Relaxed structures: Au2InGa2

Films of Au2InGa2 with (0001) faces were cut to different thicknesses. Each has the bulk's composition, and bare surfaces. Indices refer to the conventional cell of the ordered crystal (P63/mmc). The in-plane lattice was held at the bulk's, and all atoms relaxed.

The (0001) surface of Au2InGa2 (P63/mmc), 6.4 Å film, relaxed in r2SCAN (VASP):
5
Lattice="4.2424 0 0 -2.1212 3.674 0 0 0 17.7228" pbc="T T F"
Ga 2.121 1.225 6.702
Au 0 2.449 7.38
In 0 0 8.861
Au 0 2.449 10.343
Ga 2.121 1.225 11.021

The (0001) surface of Au2InGa2 (P63/mmc), 6.4 Å film, relaxed in PBEsol (VASP):
5
Lattice="4.2329 0 0 -2.1164 3.6658 0 0 0 17.7228" pbc="T T F"
Ga 2.116 1.222 6.737
Au 0 2.444 7.404
In 0 0 8.861
Au 0 2.444 10.319
Ga 2.116 1.222 10.986

The (0001) surface of Au2InGa2 (P63/mmc), 12.8 Å film, relaxed in r2SCAN (VASP):
10
Lattice="4.2424 0 0 -2.1212 3.674 0 0 0 24.1417" pbc="T T F"
Ga 2.121 1.225 6.678
Au 0 2.449 7.38
In 0 0 8.893
Au 0 2.449 10.332
Ga 2.121 1.225 11.203
Ga 0 2.449 12.939
Au 2.121 1.225 13.81
In 0 0 15.249
Au 2.121 1.225 16.762
Ga 0 2.449 17.464

The (0001) surface of Au2InGa2 (P63/mmc), 12.8 Å film, relaxed in PBEsol (VASP):
10
Lattice="4.2329 0 0 -2.1164 3.6658 0 0 0 24.1417" pbc="T T F"
Ga 2.116 1.222 6.733
Au 0 2.444 7.425
In 0 0 8.916
Au 0 2.444 10.335
Ga 2.116 1.222 11.201
Ga 0 2.444 12.941
Au 2.116 1.222 13.806
In 0 0 15.226
Au 2.116 1.222 16.717
Ga 0 2.444 17.409

The (0001) surface of Au2InGa2 (P63/mmc), 19.3 Å film, relaxed in r2SCAN (VASP):
15
Lattice="4.2424 0 0 -2.1212 3.674 0 0 0 30.5606" pbc="T T F"
Ga 2.121 1.225 6.596
Au 0 2.449 7.308
In 0 0 8.851
Au 0 2.449 10.277
Ga 2.121 1.225 11.203
Ga 0 2.449 12.888
Au 2.121 1.225 13.815
In 0 0 15.28
Au 2.121 1.225 16.746
Ga 0 2.449 17.673
Ga 2.121 1.225 19.358
Au 0 2.449 20.283
In 0 0 21.71
Au 0 2.449 23.253
Ga 2.121 1.225 23.965

The (0001) surface of Au2InGa2 (P63/mmc), 19.3 Å film, relaxed in PBEsol (VASP):
15
Lattice="4.2329 0 0 -2.1164 3.6658 0 0 0 30.5606" pbc="T T F"
Ga 2.116 1.222 6.688
Au 0 2.444 7.386
In 0 0 8.901
Au 0 2.444 10.311
Ga 2.116 1.222 11.226
Ga 0 2.444 12.921
Au 2.116 1.222 13.834
In 0 0 15.28
Au 2.116 1.222 16.727
Ga 0 2.444 17.64
Ga 2.116 1.222 19.335
Au 0 2.444 20.25
In 0 0 21.659
Au 0 2.444 23.174
Ga 2.116 1.222 23.873
